Relaxed structures: Ga4Al4P7As

The amount of Ge in Ga4Al4P7As was varied, by putting it in place of one P atom (site 3 of 7) in cells of 48 and 16 atoms. In each cell the atoms and the lattice relaxed.

Ge substituting for P (site 3 of 7) in Ga4Al4P7As (P3m1), 4.76% Ge, spin-polarized, relaxed in PBEsol (VASP):
{"group": "P31m", "cell": {"a": 6.697, "c": 25.582}, "sites": [["Al", "1a", 0, 0, 0.2534], ["Al", "1a", 0, 0, 0.5018], ["Al", "1a", 0, 0, 0.9976], ["Al", "2b", "1/3", "2/3", 0.2536], ["Al", "2b", "1/3", "2/3", 0.4998], ["Al", "2b", "1/3", "2/3", 0.9984], ["Al", "3c", 0, 0.6648, 0.8743], ["As", "1a", 0, 0, 0.157], ["As", "2b", "1/3", "2/3", 0.157], ["Ga", "1a", 0, 0, 0.7511], ["Ga", "2b", "1/3", "2/3", 0.7495], ["Ga", "3c", 0, 0.6618, 0.6237], ["Ga", "3c", 0, 0.6668, 0.1211], ["Ga", "3c", 0, 0.6676, 0.3765], ["Ge", "1a", 0, 0, 0.6575], ["P", "1a", 0, 0, 0.4082], ["P", "1a", 0, 0, 0.9048], ["P", "2b", "1/3", "2/3", 0.4068], ["P", "2b", "1/3", "2/3", 0.6563], ["P", "2b", "1/3", "2/3", 0.9059], ["P", "3c", 0, 0.6636, 0.5311], ["P", "3c", 0, 0.6646, 0.7816], ["P", "3c", 0, 0.667, 0.2838], ["P", "3c", 0, 0.6672, 0.0292]]}

Ge substituting for P (site 3 of 7) in Ga4Al4P7As (P3m1), 14.3% Ge, spin-polarized, relaxed in PBEsol (VASP):
16
Lattice="3.8648 0 0 -1.9324 -3.347 0 0 0 -25.8855" pbc="T T T"
P 1.932 -1.116 -23.522
Al 0 -2.231 -22.725
P 0 -2.231 -20.352
Ga 1.932 -1.116 -19.548
Ge 1.932 -1.116 -17.092
Ga 0 -2.231 -15.976
P 0 -2.231 -13.633
Al 1.932 -1.116 -12.84
P 1.932 -1.116 -10.463
Ga 0 -2.231 -9.671
P 0 -2.231 -7.304
Al 1.932 -1.116 -6.523
As 1.932 -1.116 -4.062
Ga 0 -2.231 -3.152
P 0 -2.231 -0.8
Al 1.932 -1.116 -0.006
